Relaxed structures: ThFe4Al8

One point defect at a time was put into ThFe4Al8: Al vacancy (10-fold site); Al vacancy (14-fold site); Fe-on-Al antisite (14-fold site). The perfect cell has 26 atoms. Its lattice was held, and the atoms relaxed.

ThFe4Al8 (C2/m), spin-polarized, relaxed in r2SCAN:
{"group": "C2/m", "cell": {"a": 10.15, "b": 8.835, "c": 4.996, "beta": 119.48}, "sites": [["Al", "4g", 0, 0.3467, 0], ["Al", "4h", 0, 0.2263, 0.5], ["Al", "4i", 0.1534, 0.5, 0.6534], ["Al", "4i", 0.2263, 0, 0.7264], ["Fe", "4e", 0.25, 0.25, 0], ["Fe", "4f", 0.25, 0.25, 0.5], ["Th", "2a", 0, 0, 0]]}

ThFe4Al8 (started in C2/m), spin-polarized, relaxed in PBEsol (doubtful: it relaxed to a cell whose proportions differ from the given one's by over 8%):
{"group": "I4/mmm", "cell": {"a": 8.712, "c": 4.987}, "sites": [["Al", "8i", 0, 0.3449, 0], ["Al", "8j", 0, 0.223, 0.5], ["Fe", "8f", 0.25, 0.25, 0.25], ["Th", "2a", 0, 0, 0]]}

A neutral Al vacancy (10-fold site) in ThFe4Al8 (C2/m), 26-atom cell, spin-polarized, relaxed in r2SCAN:
25
Lattice="-4.4177 4.4177 2.4978 4.4177 4.4177 2.4978 4.4177 4.4177 -7.4935" pbc="T T T"
Al 2.397 4.418 -4.996
Al 4.404 6.391 -4.992
Al 3.039 8.83 -4.976
Fe 6.612 6.634 -3.752
Fe 2.194 6.619 -3.741
Al -0.014 6.862 -2.502
Al 4.403 7.48 -2.512
Al 1.95 8.835 -2.498
Al 4.403 10.191 -2.483
Al 1.335 4.432 -2.425
Th 4.38 4.402 -2.428
Fe 2.238 2.243 -1.257
Fe 2.213 6.605 -1.26
Fe -2.197 6.636 -1.238
Al 0.067 3.089 0.013
Al 0.067 5.747 -0.013
Al 4.429 6.456 -0.008
Al 3.039 8.841 -0.02
Fe 2.213 2.231 1.26
Fe 2.238 6.592 1.257
Al 1.335 4.403 2.425
Th 4.38 4.433 2.428
Al 0.011 6.798 2.506
Al 2.044 8.835 2.498
Fe 2.221 6.617 3.735

A neutral Al vacancy (10-fold site) in ThFe4Al8 (C2/m), 26-atom cell, spin-polarized, relaxed in PBEsol (doubtful: it relaxed to a cell whose proportions differ from the given one's by over 8%):
25
Lattice="-4.3558 4.3558 2.4937 4.3558 4.3558 2.4937 4.3558 4.3558 -7.4812" pbc="T T T"
Al 2.366 4.356 -4.987
Al 4.347 6.272 -4.986
Al 2.988 8.677 -4.973
Fe 2.181 2.193 -3.725
Fe 2.17 6.523 -3.737
Fe 6.526 6.544 -3.744
Fe 2.174 10.836 -3.749
Al -0.009 6.796 -2.495
Al 4.345 7.356 -2.507
Al 1.914 8.712 -2.494
Al 4.345 10.068 -2.481
Th 4.323 4.339 -2.432
Al 1.358 4.371 -2.349
Fe 2.174 6.587 -1.239
Al 0.099 3.026 0.01
Al 0.099 5.686 -0.01
Al 4.332 6.331 -0.003
Al 2.988 8.746 -0.015
Fe -2.175 6.489 1.246
Fe 2.181 6.579 1.247
Al 1.358 4.34 2.349
Th 4.323 4.373 2.432
Al -0.023 6.737 2.497
Al 2.006 8.712 2.494
Fe 2.181 6.519 3.725

A neutral Al vacancy (14-fold site) in ThFe4Al8 (C2/m), 26-atom cell, spin-polarized, relaxed in r2SCAN:
25
Lattice="-4.4177 4.4177 2.4978 4.4177 4.4177 2.4978 4.4177 4.4177 -7.4935" pbc="T T T"
Fe 6.572 6.668 -6.219
Al 2.436 4.41 -4.997
Al 4.351 6.485 -4.994
Fe 2.19 6.6 -3.72
Fe 6.607 6.633 -3.744
Al 1.351 4.418 -2.498
Al -0.005 6.831 -2.493
Al 4.415 7.483 -2.488
Al 2.066 8.846 -2.541
Al 4.419 10.187 -2.484
Fe 2.19 2.235 -1.276
Fe 6.615 6.62 -1.257
Fe 2.197 6.633 -1.241
Al 0.001 3.066 -0.014
Al 2.436 4.425 0.002
Al -0.002 5.77 -0.009
Al 4.412 6.422 -0.004
Th 0.012 8.835 0
Al 3.058 8.835 0
Fe 2.189 6.62 1.246
Th -4.274 4.418 2.498
Al 1.412 4.418 2.498
Al -0.067 6.768 2.496
Al 2.066 8.825 2.541
Fe 2.154 6.585 3.722

A neutral Al vacancy (14-fold site) in ThFe4Al8 (C2/m), 26-atom cell, spin-polarized, relaxed in PBEsol (doubtful: it relaxed to a cell whose proportions differ from the given one's by over 8%):
25
Lattice="-4.3558 4.3558 2.4937 4.3558 4.3558 2.4937 4.3558 4.3558 -7.4812" pbc="T T T"
Al 2.432 4.347 -4.991
Al 4.267 6.391 -4.991
Fe 6.447 10.822 -3.765
Fe 2.146 6.484 -3.715
Fe 6.487 6.548 -3.739
Al 1.349 4.356 -2.494
Al -0.009 6.772 -2.494
Al 4.346 7.36 -2.475
Al 2.025 8.725 -2.522
Al 4.338 10.067 -2.472
Fe 2.146 2.228 -1.272
Fe 6.521 6.536 -1.252
Fe 2.166 6.532 -1.241
Al -0.018 3 -0.021
Al 2.432 4.365 0.004
Al -0.009 5.708 -0.019
Al 4.347 6.296 0
Th 0.018 8.712 0
Al 3 8.712 0
Fe 2.132 6.519 1.245
Fe 2.091 2.246 1.272
Th -4.091 4.356 2.494
Al 1.48 4.356 2.494
Al -0.089 6.677 2.498
Al 2.025 8.699 2.522

A neutral Fe-on-Al antisite (14-fold site) in ThFe4Al8 (C2/m), 26-atom cell, spin-polarized, relaxed in r2SCAN:
26
Lattice="-4.4177 4.4177 2.4978 4.4177 4.4177 2.4978 4.4177 4.4177 -7.4935" pbc="T T T"
Al 2.432 4.408 -5.002
Al 4.404 6.437 -4.99
Fe 2.204 6.637 -3.757
Al 1.367 4.418 -2.498
Al -0.008 6.825 -2.492
Al 4.418 7.486 -2.521
Al 2.02 8.831 -2.529
Al 4.397 10.175 -2.52
Fe 6.622 6.623 -1.252
Fe 2.205 11.037 -1.251
Fe 2.204 6.63 -1.246
Al -0.021 3.078 0.022
Al 2.432 4.428 0.006
Al 0 5.767 0.024
Al 4.41 6.428 -0.006
Th 0.026 8.835 0
Al 3.07 8.835 0
Fe -2.206 2.234 1.263
Fe -2.214 6.616 1.259
Fe 2.205 6.634 1.251
Th -4.396 4.418 2.498
Fe -1.346 4.418 2.498
Al 1.314 4.418 2.498
Al -0.013 6.816 2.492
Al 2.02 8.84 2.529
Fe -2.206 6.602 3.733

A neutral Fe-on-Al antisite (14-fold site) in ThFe4Al8 (C2/m), 26-atom cell, spin-polarized, relaxed in PBEsol (doubtful: it relaxed to a cell whose proportions differ from the given one's by over 8%):
26
Lattice="-4.3558 4.3558 2.4937 4.3558 4.3558 2.4937 4.3558 4.3558 -7.4812" pbc="T T T"
Al 2.424 4.349 -4.997
Al 4.334 6.334 -4.986
Fe 2.166 6.537 -3.757
Fe 6.525 6.525 -3.739
Fe 6.52 10.895 -3.731
Al 1.372 4.356 -2.494
Al -0.003 6.756 -2.492
Al 4.349 7.365 -2.521
Al 1.981 8.713 -2.538
Al 4.334 10.053 -2.523
Fe 2.166 2.175 -1.23
Fe 2.176 6.537 -1.245
Fe 6.531 6.531 -1.248
Al -0.022 3.014 0.029
Al 2.424 4.363 0.009
Al -0.007 5.703 0.028
Al 4.353 6.312 -0.002
Th 0.031 8.712 0
Al 3.01 8.712 0
Fe 2.164 2.173 1.237
Fe 2.169 6.542 1.246
Th -4.292 4.356 2.494
Fe -1.358 4.356 2.494
Al 1.317 4.356 2.494
Al -0.022 6.734 2.493
Al 1.981 8.71 2.538
